Relaxed structures: Al3Sb2As

A uniaxial stress strained Al3Sb2As along [001]. Positive strain is tensile. Indices refer to the conventional cell of the ordered crystal (Cmcm). The atoms and the rest of the lattice relaxed, so that the only stress is the imposed one.

Al3Sb2As (Cmcm), -2.4% uniaxial strain along [001], relaxed in r2SCAN (VASP):
{"group": "Cmcm", "cell": {"a": 12.166, "b": 6.979, "c": 6.055}, "sites": [["Al", "4a", 0, 0, 0], ["Al", "8e", 0.1442, 0.5, 0], ["As", "4c", 0, 0.3304, 0.25], ["Sb", "8g", 0.1705, 0.1641, 0.75]]}

Al3Sb2As (Cmcm), -2.4% uniaxial strain along [001], relaxed in PBEsol (VASP):
{"group": "Cmcm", "cell": {"a": 12.09, "b": 6.928, "c": 6.089}, "sites": [["Al", "4a", 0, 0, 0], ["Al", "8e", 0.1436, 0.5, 0], ["As", "4c", 0, 0.3277, 0.25], ["Sb", "8g", 0.1717, 0.1633, 0.75]]}

Al3Sb2As (Cmcm), -1.2% uniaxial strain along [001], relaxed in r2SCAN (VASP):
{"group": "Cmcm", "cell": {"a": 12.13, "b": 6.948, "c": 6.13}, "sites": [["Al", "4a", 0, 0, 0], ["Al", "8e", 0.1438, 0.5, 0], ["As", "4c", 0, 0.3308, 0.25], ["Sb", "8g", 0.1704, 0.1642, 0.75]]}

Al3Sb2As (Cmcm), -1.2% uniaxial strain along [001], relaxed in PBEsol (VASP):
{"group": "Cmcm", "cell": {"a": 12.044, "b": 6.9, "c": 6.164}, "sites": [["Al", "4a", 0, 0, 0], ["Al", "8e", 0.1435, 0.5, 0], ["As", "4c", 0, 0.328, 0.25], ["Sb", "8g", 0.1716, 0.1634, 0.75]]}

Al3Sb2As (Cmcm), +1.2% uniaxial strain along [001], relaxed in r2SCAN (VASP):
{"group": "Cmcm", "cell": {"a": 12.054, "b": 6.899, "c": 6.279}, "sites": [["Al", "4a", 0, 0, 0], ["Al", "8e", 0.1432, 0.5, 0], ["As", "4c", 0, 0.3312, 0.25], ["Sb", "8g", 0.1702, 0.1646, 0.75]]}

Al3Sb2As (Cmcm), +1.2% uniaxial strain along [001], relaxed in PBEsol (VASP):
{"group": "Cmcm", "cell": {"a": 11.964, "b": 6.839, "c": 6.314}, "sites": [["Al", "4a", 0, 0, 0], ["Al", "8e", 0.1431, 0.5, 0], ["As", "4c", 0, 0.3287, 0.25], ["Sb", "8g", 0.1714, 0.1634, 0.75]]}

Al3Sb2As (Cmcm), +2.4% uniaxial strain along [001], relaxed in r2SCAN (VASP):
{"group": "Cmcm", "cell": {"a": 12.017, "b": 6.874, "c": 6.353}, "sites": [["Al", "4a", 0, 0, 0], ["Al", "8e", 0.143, 0.5, 0], ["As", "4c", 0, 0.3315, 0.25], ["Sb", "8g", 0.1701, 0.1646, 0.75]]}

Al3Sb2As (Cmcm), +2.4% uniaxial strain along [001], relaxed in PBEsol (VASP):
{"group": "Cmcm", "cell": {"a": 11.935, "b": 6.802, "c": 6.389}, "sites": [["Al", "4a", 0, 0, 0], ["Al", "8e", 0.143, 0.5, 0], ["As", "4c", 0, 0.3294, 0.25], ["Sb", "8g", 0.1714, 0.1629, 0.75]]}

Al3Sb2As (Cmcm), +2.4% uniaxial strain along [001], other dimensions held, relaxed in r2SCAN (VASP):
{"group": "Cmcm", "cell": {"a": 12.09, "b": 6.926, "c": 6.353}, "sites": [["Al", "4a", 0, 0, 0], ["Al", "8e", 0.1427, 0.5, 0], ["As", "4c", 0, 0.3318, 0.25], ["Sb", "8g", 0.1699, 0.1651, 0.75]]}

Al3Sb2As (Cmcm), +2.4% uniaxial strain along [001], other dimensions held, relaxed in PBEsol (VASP):
{"group": "Cmcm", "cell": {"a": 11.999, "b": 6.871, "c": 6.389}, "sites": [["Al", "4a", 0, 0, 0], ["Al", "8e", 0.1428, 0.5, 0], ["As", "4c", 0, 0.3293, 0.25], ["Sb", "8g", 0.1712, 0.1638, 0.75]]}
